Trigonal HfWZr2C4 from first principles

HfWZr2C4 was modelled from NbWTi2C4 (R-3m; itself made from WTi3C4 by substitution) by replacing Nb by V, then replacing Ti by Zr, then replacing V by Hf.

How was it computed?
Structure relaxed by r2SCAN in the program VASP. Relaxed separately: PBEsol (VASP), the machine-learned potential PET-MAD-S 1.6 and N12 (VASP).

Computing times, on virtual CPUs of a shared Intel Xeon server
Method | k-points | One run
r2SCAN (VASP) | 13×13×13 | 4.3 min on 6 CPUs
PBEsol (VASP) | 13×13×13 | 2.7 min on 4 CPUs
N12 (VASP) | 13×13×13 | 3.3 min on 4 CPUs
PET-MAD-S 1.6 | n/a | under 1 s on 1 CPU
One run is the wall time to compute the 8-atom cell from scratch, at fixed geometry with those k-points, plus any analysis of its bands, orbitals and charges, which differs between methods.

The formation energy's elemental references include diamond-cubic C. N12 is a nonseparable gradient functional of the Minnesota family, fitted to molecules and solids. The density of states is a broadened average over interpolated bands, and can be 20% or more from the value at the Fermi level itself.

Where are the atoms?
The crystal is trigonal (R-3m). Its primitive cell in fractional coordinates:
a, b, c = 3.249, 3.249, 10.772 Å; α, β, γ = 98.67°, 98.67°, 60°
C 0.8755 0.8755 0.6264
C 0.6293 0.6293 0.8879
C 0.3707 0.3707 0.1121
C 0.1245 0.1245 0.3736
Zr 0.7479 0.7479 0.2437
Zr 0.2521 0.2521 0.7563
Hf 0.5 0.5 0.5
W 0 0 0

What does the calculation predict?
Formation energy (eV/atom): r2SCAN gives −0.827, PBEsol gives −0.733, PET-MAD-S 1.6 gives −0.802, N12 gives −0.684
Volume per atom (Å³): r2SCAN gives 12.12, PBEsol gives 11.87, PET-MAD-S 1.6 gives 12.13, N12 gives 11.63
Bulk modulus (GPa): PET-MAD-S 1.6 gives 234
Density of states at E_F (states/eV per atom): r2SCAN gives 0.21, PBEsol gives 0.24, N12 gives 0.23

It has no band gap in r2SCAN, and the states at the Fermi level are mainly W d and C p.

What is known of its stability?
At 0 K, PET-MAD-S 1.6 finds it unstable, with imaginary vibration in a supercell of 32 atoms (down to 93i cm⁻¹).